Crystal record: Hf2Mn4Al3 (P-3m1)

Hf2Mn4Al3 was derived from Ti2Mn4Al3 (P-3m1) by replacing Ti by Hf.

We optimised the atoms and lattice with plane-wave PBEsol in VASP, keeping the symmetry. We then ran MN15-L (VASP) on the result. For comparison we relaxed it with the machine-learned potential PET-OMat-S.

Computing times, on virtual CPUs of a shared Intel Xeon server
Method | k-points | One run
PBEsol (VASP) | 9×9×4 | not given
MN15-L (VASP) | 9×9×4 | not given
PET-OMat-S | n/a | under 1 s on 1 CPU
PBEsol+DMFT (w2dynamics) | 10×10×6 | 9.7 min on 8 CPUs
One run is the wall time to compute the 9-atom cell from scratch, at fixed geometry with those k-points, plus any analysis of its bands, orbitals and charges, which differs between methods. DMFT's k-points and times are for primitive cells, which can have fewer atoms, and one run covers its bands and all the iterations of its loop.

The formation energy's elemental references include antiferromagnetic fcc Mn. The anisotropy is the energy with the spins across an axis, as a mean over such directions, less that with them along it. Here that axis is the crystal's main axis of symmetry. It is the spin-orbit part alone, with no dipolar or shape energy, for a perfectly ordered crystal at 0 K, from the magnetic force theorem on a finer k-mesh than the one listed (in the first method, 18×18×8). In tests on 17 metals, PBEsol gave the measured sign for 16, but came within a factor of two for only 10. MN15-L is a nonseparable meta-GGA of the Minnesota family, fitted mostly to molecules. Bulk Hf2Mn4Al3 was computed with parallel spins. At its relaxed geometry under PBEsol, the lower of two antiparallel starts ends within 15 meV per magnetic atom, so the true order is left open.

The crystal is trigonal, P-3m1 (No. 164), with a = 4.269 Å, c = 7.890 Å. Its sites are Al 1a (0, 0, 0), 2d (2/3, 1/3, 0.425); Hf 2d (1/3, 2/3, 0.219); Mn 2c (0, 0, 0.359), 2d (2/3, 1/3, 0.104).

Formation energy (eV/atom): PBEsol gives −0.264, PET-OMat-S gives −0.257
Spin moment per atom (μB): PBEsol gives 0.33, MN15-L gives 1.22
Volume per atom (Å³): PBEsol gives 13.84, PET-OMat-S gives 14.24
Magnetocrystalline anisotropy (positive for an easy axis), in meV/atom: PBEsol gives 0.151

It has no band gap in PBEsol, and the states at the Fermi level are mainly Mn d. SCAN in the program GPAW has no result, as it didn't converge within the allowed steps. Dynamical mean-field theory (PBEsol+DMFT in w2dynamics; U = 6 eV and J = 0.76 eV on Mn d) describes the paramagnet at 600 K. Such results depend on U and J. The paramagnet is a metal whose quasiparticles are damped, so its mass enhancement is rough. It has a mass enhancement of 2.3 and unscreened d moments of up to 1.3 μB.

At 0 K, PET-OMat-S finds no imaginary vibration in a supercell of 36 atoms.